Relaxed structures: In3P2As

A uniaxial stress strained In3P2As along [010]. Positive strain is tensile. The atoms and the rest of the lattice relaxed, so that the only stress is the imposed one.

In3P2As (C222), +0.5% uniaxial strain along [010], relaxed in PBE (VASP):
{"group": "C222", "cell": {"a": 6.024, "b": 18.179, "c": 6.027}, "sites": [["As", "4h", 0, 0.3336, 0.5], ["In", "4k", 0.25, 0.25, 0.2383], ["In", "8l", 0.2457, 0.0815, 0.7526], ["P", "2b", 0, 0.5, 0], ["P", "2d", 0, 0, 0.5], ["P", "4g", 0, 0.1651, 0]]}

In3P2As (C222), +1% uniaxial strain along [010], relaxed in PBE (VASP):
{"group": "C222", "cell": {"a": 6.013, "b": 18.269, "c": 6.017}, "sites": [["As", "4h", 0, 0.3336, 0.5], ["In", "4k", 0.25, 0.25, 0.2383], ["In", "8l", 0.2457, 0.0815, 0.7526], ["P", "2b", 0, 0.5, 0], ["P", "2d", 0, 0, 0.5], ["P", "4g", 0, 0.1651, 0]]}

In3P2As (C222), +1.5% uniaxial strain along [010], relaxed in PBE (VASP):
{"group": "C222", "cell": {"a": 6.003, "b": 18.359, "c": 6.008}, "sites": [["As", "4h", 0, 0.3336, 0.5], ["In", "4k", 0.25, 0.25, 0.2383], ["In", "8l", 0.2456, 0.0815, 0.7526], ["P", "2b", 0, 0.5, 0], ["P", "2d", 0, 0, 0.5], ["P", "4g", 0, 0.1652, 0]]}

In3P2As (C222), +1.5% uniaxial strain along [010], other dimensions held, relaxed in PBE (VASP):
{"group": "C222", "cell": {"a": 6.034, "b": 18.359, "c": 6.037}, "sites": [["As", "4h", 0, 0.3336, 0.5], ["In", "4k", 0.25, 0.25, 0.2383], ["In", "8l", 0.2457, 0.0815, 0.7526], ["P", "2b", 0, 0.5, 0], ["P", "2d", 0, 0, 0.5], ["P", "4g", 0, 0.1652, 0]]}
